Computed properties of PdB2O4 (C2/c)

This crystal was modelled from NiB2O4 (C2/c) by replacing Ni by Co, then replacing Co by Zn, then replacing Zn by Pd.

r2SCAN: meta-GGA DFT (our DFT code), gave the structure
HSE06: hybrid DFT (VASP), at the r2SCAN geometry
PBEsol: plane-wave DFT (our DFT code), relaxed for itself
SevenNet-l3i5: machine-learned potential, relaxed for itself

Computing times, on virtual CPUs of a shared AMD EPYC server
Method | k-points | One run
r2SCAN (our DFT code) | 6×6×7 | 69 s on 1 CPU
r2SCAN (VASP) | 6×6×7 | not given
PBEsol (our DFT code) | 6×6×7 | 39 s on 1 CPU
r2SCAN+rVV10 (our DFT code) | 6×6×7 | 46 s on 1 CPU
HSE06 (VASP) | 6×6×8 | not given
SevenNet-l3i5 | n/a | 1 s on 1 CPU
PBEsol+DMFT (w2dynamics) | 8×6×6 | not given
One run is the wall time to compute the 14-atom cell from scratch, at fixed geometry with those k-points, plus any analysis of its bands, orbitals and charges, which differs between methods. HSE06 (VASP) takes its exact exchange from every second k-point along each axis. DMFT's k-points and times are for primitive cells, which can have fewer atoms, and one run covers its bands and all the iterations of its loop.

A machine-learned potential finds that this structure, once disturbed, distorts and gains at least 44 meV per atom. The density of states is a broadened average over interpolated bands, and can be 20% or more from the value at the Fermi level itself.

Property | Method and value
Band gap (eV) | r2SCAN gives 0.15, HSE06 gives 1.63, PBEsol gives 0.00
Formation energy (eV/atom) | r2SCAN gives −1.821, PBEsol gives −1.726, SevenNet-l3i5 gives −1.696
Volume per atom (Å³) | r2SCAN gives 8.78, PBEsol gives 8.68, SevenNet-l3i5 gives 9.10
Density of states within 0.4 eV of E_F (states/eV per atom) | PBEsol gives 0.29
Highest phonon at Γ (cm⁻¹) | PBEsol gives 1112, SevenNet-l3i5 gives 1033

Dynamical mean-field theory (PBEsol+DMFT in w2dynamics; U = 5.2 eV and J = 0.7 eV on Pd d; a static U of 8 eV on O p) describes the paramagnet at 600 K. Such results depend on U and J, and a gap is typically 0.6 eV off. The paramagnet is an insulator, whose states are 53% Pd d just below the gap and 84% just above. It has a gap of about 2.2 eV and unscreened d moments of up to 1.7 μB.

At 0 K, PBEsol finds it unstable against strain.

{"space_group": "C2/c (No. 15)", "abc_angstrom": [9.455, 6.08, 4.389], "angles": [90, 102.89, 90], "sites": [["B", "8f", 0.1949, 0.3951, 0.3906], ["O", "8f", 0.1545, 0.4248, 0.0613], ["O", "8f", 0.1458, 0.1721, 0.4847], ["Pd", "4e", 0, 0.1738, 0.75]]}